Crystal record: CsRb2Cr3Se6 (Cm)

CsRb2Cr3Se6 was built from RbCrSe2 (R3m) by replacing 33.3% of the Rb by Cs in an ordered pattern.

Our DFT code relaxed the cell in HSE06, with our DFT code's soft PAW datasets, plane waves to 420 eV, Gaussian smearing of 0.02 eV, and energies, forces and stresses corrected to twice the k-points along each axis by r2SCAN's change. A copy was also relaxed with r2SCAN (our DFT code).

Computing times, on virtual CPUs of a shared AMD EPYC server
Method | k-points | One run
HSE06 (our DFT code) | 3×3×2 | 2.3 min on 2 CPUs
r2SCAN (our DFT code) | 5×5×3 | 2.7 min on 2 CPUs
r2SCAN+rVV10 (our DFT code) | 5×5×3 | 2.1 min on 6 CPUs
mBEEF (VASP) | 5×5×3 | not given
r2SCANh (our DFT code) | 3×3×2 | 2.8 min on 4 CPUs
PBEsol+DMFT (w2dynamics) | 6×6×4 | not given
One run is the wall time to compute the 12-atom cell from scratch, at fixed geometry with those k-points, plus any analysis of its bands, orbitals and charges, which differs between methods. Semilocal runs correct the energies, forces and stresses of HSE06 (our DFT code) and r2SCANh (our DFT code) for a coarse k-mesh, and a single run's time leaves them out. DMFT's k-points and times are for primitive cells, which can have fewer atoms, and one run covers its bands and all the iterations of its loop.

The HSE06 k-mesh is coarse, which can put its gap about 0.05 eV off. Bulk CsRb2Cr3Se6 was computed with parallel spins. At its relaxed geometry under PBEsol, the lower of two antiparallel starts ends within 15 meV per magnetic atom, so the true order is left open.

data_CsRb2Cr3Se6
_symmetry_space_group_name_H-M 'Cm'
_symmetry_Int_Tables_number 8
_cell_length_a 6.691
_cell_length_b 11.589
_cell_length_c 8.177
_cell_angle_alpha 90
_cell_angle_beta 105.85
_cell_angle_gamma 90
loop_
_atom_site_label
_atom_site_fract_x
_atom_site_fract_y
_atom_site_fract_z
Cr1 0.3315 0.1666 0.4951
Cr2 0.8325 0 0.4969
Se1 0.4473 0 0.3281
Se2 0.4403 0.3321 0.3281
Se3 0.22 0.3319 0.6642
Se4 0.2243 0 0.6641
Cs1 0.001 0 0.0015
Rb1 0.4996 0.1668 0.9993

At 0 K, PBEsol in our DFT code finds no imaginary vibration at the zone centre. Its HSE06 energy of mixing from RbCrSe2 and CsCrSe2 in the R3m structure is +4 meV/atom.

Property | Method and value
Band gap (eV) | HSE06 gives 1.67, r2SCAN gives 1.30
Formation energy (eV/atom) | HSE06 gives −1.047, r2SCAN gives −1.078
Spin moment per atom (μB) | HSE06 gives 0.75, r2SCAN gives 0.75
Volume per atom (Å³) | HSE06 gives 25.42, r2SCAN gives 25.43

PBEsol+U+SOC in the program VASP disagrees on the band gap, giving 0.75 eV. Local-orbital LDA in the program CP2K disagrees on the band gap, giving 0.79 eV. Dynamical mean-field theory (PBEsol+DMFT in w2dynamics; U = 4.5 eV and J = 0.7 eV on Cr d; a static U of 3 eV on Se p) describes the paramagnet at 600 K. Such results depend on U and J, and a gap is typically 0.6 eV off. The paramagnet is an insulator, whose states are 48% Cr d just below the gap and 52% just above. It has a gap of about 1.3 eV and unscreened d moments of up to 3.3 μB.